Computed properties of Li2CdSiSeS2Te (P1)

This crystal was built from Cu2CdSiSe3Te (Cm) by replacing Cu by Li, then replacing 66.7% of the Se by S in an ordered pattern.

Method
r2SCAN: meta-GGA DFT (our DFT code), gave the structure
HSE06: hybrid DFT (our DFT code), at the r2SCAN geometry
PBEsol: plane-wave DFT (our DFT code), relaxed for itself

Computing times, on virtual CPUs of a shared AMD EPYC server
Method | k-points | One run
r2SCAN (our DFT code) | 5×5×5 | 1.9 min on 1 CPU
PBEsol (our DFT code) | 5×5×5 | 65 s on 1 CPU
HSE06 (our DFT code) | 3×3×3 | 52 s on 1 CPU
One run is the wall time to compute the 8-atom cell from scratch, at fixed geometry with those k-points, plus any analysis of its bands, orbitals and charges, which differs between methods.

Spin-orbit coupling is left out of the properties listed below, though the crystal holds Te. The formation energy's elemental references include the S8 molecule.

Structure
data_Li2CdSiSeS2Te
_symmetry_space_group_name_H-M 'P1'
_symmetry_Int_Tables_number 1
_cell_length_a 5.706
_cell_length_b 5.751
_cell_length_c 6.943
_cell_angle_alpha 65.92
_cell_angle_beta 66.9
_cell_angle_gamma 89.05
loop_
_atom_site_label
_atom_site_fract_x
_atom_site_fract_y
_atom_site_fract_z
Si1 0.0213 0.0343 0.4781
Li1 0.2026 0.7591 0.0005
Li2 0.7916 0.22 0.0035
S1 0.1242 0.1232 0.7075
S2 0.9065 0.3461 0.2519
Se1 0.3514 0.9204 0.2306
Cd1 0.5038 0.501 0.4818
Te1 0.6594 0.6569 0.7542

Properties
Property | r2SCAN | HSE06 | PBEsol
Band gap (eV) | 2.12 | 2.62 | 1.65
Formation energy (eV/atom) | −0.959 | n/a | −0.807
Volume per atom (Å³) | 23.57 | n/a | 22.96
Mean static permittivity | 8.3 | n/a | 8.9
Bulk modulus (GPa) | n/a | n/a | 39
Harmonic-mean electron mass (m_e) | 0.237 | n/a | 0.216

In r2SCAN the gap is indirect; the valence edge is mainly Te p and S p. MS1 in the program VASP has no result, as its relaxation didn't settle in 14 steps.

Stability
At 0 K, r2SCAN finds no imaginary vibration at the zone centre.